Monoclinic Mo4S3Se2Te3 from first principles

The starting structure is that of MoS2 (P6_3/mmc), with 1/4 of the S replaced by Se and 3/8 of the S replaced by Te in one ordered arrangement.

Method
The geometry is from PBE+D3(BJ) (420 eV cutoff) under symmetry constraints. Values from the machine-learned potential SevenNet-0+D3(BJ) follow a separate relaxation.

Computing times, on virtual CPUs of a shared Intel Xeon (Granite Rapids) server
Method | k-points | One run
PBE+D3(BJ) | 7×4×7 | 3.1 min on 2 CPUs
r2SCAN+rVV10 | 7×4×7 | 3.5 min on 2 CPUs
SevenNet-0+D3(BJ) | n/a | under 1 s on 1 CPU
One run is the wall time to compute the 12-atom cell from scratch, at fixed geometry with those k-points, plus any analysis of its bands, orbitals and charges, which differs between methods.

The formation energy's elemental references include the S8 molecule.

Properties
Method | Formation energy (eV/atom) | Bulk modulus (GPa) | Shear modulus (GPa)
PBE+D3(BJ) | −0.637 | 53 | 38
SevenNet-0+D3(BJ) | −0.683 | 50 | 16

Stability
At 0 K, PBE+D3(BJ) finds no imaginary vibration at the zone centre.

Structure
The crystal is monoclinic (Cm). Its primitive cell in fractional coordinates:
a, b, c = 3.308, 5.68, 13.357 Å; α, β, γ = 81.29°, 97.11°, 90°
S 0.8182 0.4806 0.6364
S 0.0671 0.6017 0.1341
S 0.6796 0.0214 0.3592
Se 0.5582 0.1072 0.1164
Se 0.4369 0.8963 0.8737
Mo 0.3739 0.2759 0.7479
Mo 0.6233 0.7298 0.2465
Mo 0.8741 0.7724 0.7481
Mo 0.123 0.2259 0.246
Te 0.1975 0.5086 0.395
Te 0.948 0.3883 0.8959
Te 0.3003 0.992 0.6007